Relaxed structures: Co4HfZrSi4

A uniaxial stress strained Co4HfZrSi4 along [100]. Positive strain is tensile. Indices refer to the conventional cell of the ordered crystal (C2/m). On the tetragonal axes of the simpler crystal in which Zr and Hf aren't told apart, [100] is of the type <101>. The atoms and the rest of the lattice relaxed, so that the only stress is the imposed one.

Co4HfZrSi4 (C2/m), -1% uniaxial strain along [100], relaxed in PBEsol (GPAW):
{"group": "C2/m", "cell": {"a": 10.167, "b": 3.716, "c": 7.417, "beta": 110.94}, "sites": [["Co", "4i", 0.2493, 0, 0.3746], ["Co", "4i", 0.2496, 0.5, 0.1241], ["Hf", "2a", 0, 0, 0], ["Si", "4i", 0.1216, 0.5, 0.8111], ["Si", "4i", 0.1218, 0.5, 0.3115], ["Zr", "2c", 0, 0, 0.5]]}

Co4HfZrSi4 (C2/m), -2% uniaxial strain along [100], relaxed in PBEsol (GPAW):
{"group": "C2/m", "cell": {"a": 10.065, "b": 3.729, "c": 7.429, "beta": 110.75}, "sites": [["Co", "4i", 0.2492, 0, 0.3749], ["Co", "4i", 0.2498, 0.5, 0.1239], ["Hf", "2a", 0, 0, 0], ["Si", "4i", 0.122, 0.5, 0.8118], ["Si", "4i", 0.1222, 0.5, 0.3121], ["Zr", "2c", 0, 0, 0.5]]}

Co4HfZrSi4 (C2/m), -3% uniaxial strain along [100], relaxed in PBEsol (GPAW):
{"group": "C2/m", "cell": {"a": 9.962, "b": 3.742, "c": 7.445, "beta": 110.58}, "sites": [["Co", "4i", 0.2491, 0, 0.3752], ["Co", "4i", 0.2499, 0.5, 0.1236], ["Hf", "2a", 0, 0, 0], ["Si", "4i", 0.1224, 0.5, 0.8125], ["Si", "4i", 0.1227, 0.5, 0.3129], ["Zr", "2c", 0, 0, 0.5]]}

Co4HfZrSi4 (C2/m), -3% uniaxial strain along [100], other dimensions held, relaxed in PBEsol (GPAW):
{"group": "C2/m", "cell": {"a": 9.962, "b": 3.705, "c": 7.378, "beta": 110.56}, "sites": [["Co", "4i", 0.2492, 0, 0.3751], ["Co", "4i", 0.2498, 0.5, 0.1237], ["Hf", "2a", 0, 0, 0], ["Si", "4i", 0.1217, 0.5, 0.8119], ["Si", "4i", 0.122, 0.5, 0.3123], ["Zr", "2c", 0, 0, 0.5]]}
